Orthorhombic Ca8Bi3SbO2 from first principles

Ca8Bi3SbO2 was modelled from Ba4Sb2O (I4/mmm) by replacing Ba by Ca, then replacing 75% of the Sb by Bi in an ordered pattern.

How was it computed?
Structure relaxed by r2SCAN in the program VASP. Also run on that structure: the hybrid PBE0@PBE (GPAW). Relaxed separately: PBE (VASP).

Computing times, on virtual CPUs of a shared server
Method | k-points | One run
r2SCAN (VASP) | 4×4×4 | not given
PBE (VASP) | 4×4×4 | not given
rSCAN (VASP) | 4×4×4 | not given
PBE0@PBE (GPAW) | 2×2×2 | 4 min on 8 CPUs
One run is the wall time to compute the 14-atom cell from scratch, at fixed geometry with those k-points, plus any analysis of its bands, orbitals and charges, which differs between methods.

Spin-orbit coupling is left out of the properties listed below, though the crystal holds Bi.

What does the calculation predict?
Property | r2SCAN | PBE0@PBE | PBE
Band gap (eV) | 1.23 | 2.30 | 0.87
Formation energy (eV/atom) | −1.770 | n/a | −1.549
Volume per atom (Å³) | 26.38 | n/a | 26.80
Harmonic-mean electron mass (m_e) | 0.240 | n/a | 0.218

In r2SCAN the gap is indirect; the valence edge is mainly Bi p; the conduction edge is mainly Ca d.

What is known of its stability?
At 0 K, the machine-learned potential SevenNet-0 finds no imaginary vibration in a supercell of 56 atoms.

Where are the atoms?
data_Ca8Bi3SbO2
_symmetry_space_group_name_H-M 'Amm2'
_symmetry_Int_Tables_number 38
_cell_length_a 6.687
_cell_length_b 6.687
_cell_length_c 16.514
_cell_angle_alpha 90
_cell_angle_beta 90
_cell_angle_gamma 90
loop_
_atom_site_label
_atom_site_fract_x
_atom_site_fract_y
_atom_site_fract_z
O1 0 0 0.5071
O2 0.5 0 0.0037
Bi1 0.5 0 0.641
Sb1 0 0 0.1378
Bi2 0 0 0.8594
Bi3 0.5 0 0.3596
Ca1 0.5 0 0.8355
Ca2 0 0 0.3297
Ca3 0 0 0.6611
Ca4 0.5 0 0.1617
Ca5 0.2491 0.25 0.0009